Relaxed structures: ZrTaNb2

One point defect at a time was put into ZrTaNb2: Zr vacancy; Zr-on-Ta antisite. The perfect cell has 32 atoms. Its lattice was held, and the atoms relaxed.

ZrTaNb2 (P4/mmm), relaxed in PBEsol:
{"group": "P4/mmm", "cell": {"a": 3.308, "c": 6.802}, "sites": [["Nb", "2h", 0.5, 0.5, 0.2689], ["Ta", "1b", 0, 0, 0.5], ["Zr", "1a", 0, 0, 0]]}

ZrTaNb2 (P4/mmm), relaxed in r2SCAN+D3(BJ):
{"group": "P4/mmm", "cell": {"a": 3.319, "c": 6.859}, "sites": [["Nb", "2h", 0.5, 0.5, 0.2708], ["Ta", "1b", 0, 0, 0.5], ["Zr", "1a", 0, 0, 0]]}

A neutral Zr vacancy in ZrTaNb2 (P4/mmm), 32-atom cell, relaxed in r2SCAN:
{"group": "I4/mmm", "cell": {"a": 9.438, "c": 13.824}, "sites": [["Nb", "16n", 0, 0.2271, 0.1259], ["Nb", "16n", 0, 0.2575, 0.3632], ["Ta", "4d", 0, 0.5, 0.25], ["Ta", "4e", 0, 0, 0.2625], ["Ta", "8f", 0.25, 0.25, 0.25], ["Zr", "2b", 0, 0, 0.5], ["Zr", "4c", 0, 0.5, 0], ["Zr", "8h", 0.2441, 0.2441, 0.5]]}

A neutral Zr vacancy in ZrTaNb2 (P4/mmm), 32-atom cell, relaxed in PBEsol:
{"group": "I4/mmm", "cell": {"a": 9.357, "c": 13.603}, "sites": [["Nb", "16n", 0, 0.2297, 0.1245], ["Nb", "16n", 0, 0.2567, 0.3639], ["Ta", "4d", 0, 0.5, 0.25], ["Ta", "4e", 0, 0, 0.2595], ["Ta", "8f", 0.25, 0.25, 0.25], ["Zr", "2b", 0, 0, 0.5], ["Zr", "4c", 0, 0.5, 0], ["Zr", "8h", 0.2432, 0.2432, 0.5]]}

A neutral Zr vacancy in ZrTaNb2 (P4/mmm), 32-atom cell, relaxed in r2SCAN+D3(BJ):
{"group": "I4/mmm", "cell": {"a": 9.387, "c": 13.717}, "sites": [["Nb", "16n", 0, 0.2266, 0.1238], ["Nb", "16n", 0, 0.2575, 0.3633], ["Ta", "4d", 0, 0.5, 0.25], ["Ta", "4e", 0, 0, 0.2615], ["Ta", "8f", 0.25, 0.25, 0.25], ["Zr", "2b", 0, 0, 0.5], ["Zr", "4c", 0, 0.5, 0], ["Zr", "8h", 0.2431, 0.2431, 0.5]]}

A neutral Zr-on-Ta antisite in ZrTaNb2 (P4/mmm), 32-atom cell, relaxed in r2SCAN:
{"group": "I4/mmm", "cell": {"a": 9.438, "c": 13.824}, "sites": [["Nb", "16n", 0, 0.2457, 0.384], ["Nb", "16n", 0, 0.2604, 0.1135], ["Ta", "2b", 0, 0, 0.5], ["Ta", "4c", 0, 0.5, 0], ["Ta", "8h", 0.2481, 0.2481, 0.5], ["Zr", "2a", 0, 0, 0], ["Zr", "4d", 0, 0.5, 0.25], ["Zr", "4e", 0, 0, 0.2451], ["Zr", "8f", 0.25, 0.25, 0.25]]}

A neutral Zr-on-Ta antisite in ZrTaNb2 (P4/mmm), 32-atom cell, relaxed in PBEsol:
{"group": "I4/mmm", "cell": {"a": 9.357, "c": 13.603}, "sites": [["Nb", "16n", 0, 0.2469, 0.3832], ["Nb", "16n", 0, 0.2582, 0.1157], ["Ta", "2b", 0, 0, 0.5], ["Ta", "4c", 0, 0.5, 0], ["Ta", "8h", 0.2487, 0.2487, 0.5], ["Zr", "2a", 0, 0, 0], ["Zr", "4d", 0, 0.5, 0.25], ["Zr", "4e", 0, 0, 0.2469], ["Zr", "8f", 0.25, 0.25, 0.25]]}

A neutral Zr-on-Ta antisite in ZrTaNb2 (P4/mmm), 32-atom cell, relaxed in r2SCAN+D3(BJ):
{"group": "I4/mmm", "cell": {"a": 9.387, "c": 13.717}, "sites": [["Nb", "16n", 0, 0.2458, 0.3835], ["Nb", "16n", 0, 0.2598, 0.1143], ["Ta", "2b", 0, 0, 0.5], ["Ta", "4c", 0, 0.5, 0], ["Ta", "8h", 0.2483, 0.2483, 0.5], ["Zr", "2a", 0, 0, 0], ["Zr", "4d", 0, 0.5, 0.25], ["Zr", "4e", 0, 0, 0.2451], ["Zr", "8f", 0.25, 0.25, 0.25]]}
